Relaxed structures: RuB4

Hydrostatic pressure was applied to RuB4. The atoms and the lattice relaxed at each pressure.

RuB4 (Pnnm), at 2 GPa, relaxed in PBE (VASP):
{"group": "Pnnm", "cell": {"a": 4.745, "b": 5.532, "c": 3.117}, "sites": [["B", "4g", 0.1577, 0.8775, 0.5], ["B", "4g", 0.2417, 0.1812, 0.5], ["Ru", "2d", 0, 0.5, 0.5]]}

RuB4 (Pnnm), at 4 GPa, relaxed in PBE (VASP):
{"group": "Pnnm", "cell": {"a": 4.734, "b": 5.525, "c": 3.105}, "sites": [["B", "4g", 0.1569, 0.8778, 0.5], ["B", "4g", 0.242, 0.1816, 0.5], ["Ru", "2d", 0, 0.5, 0.5]]}

RuB4 (Pnnm), at 6 GPa, relaxed in PBE (VASP):
{"group": "Pnnm", "cell": {"a": 4.724, "b": 5.518, "c": 3.093}, "sites": [["B", "4g", 0.1561, 0.8782, 0.5], ["B", "4g", 0.2423, 0.1821, 0.5], ["Ru", "2d", 0, 0.5, 0.5]]}

RuB4 (Pnnm), at 8 GPa, relaxed in PBE (VASP):
{"group": "Pnnm", "cell": {"a": 4.715, "b": 5.512, "c": 3.081}, "sites": [["B", "4g", 0.1554, 0.8784, 0.5], ["B", "4g", 0.2427, 0.1825, 0.5], ["Ru", "2d", 0, 0.5, 0.5]]}
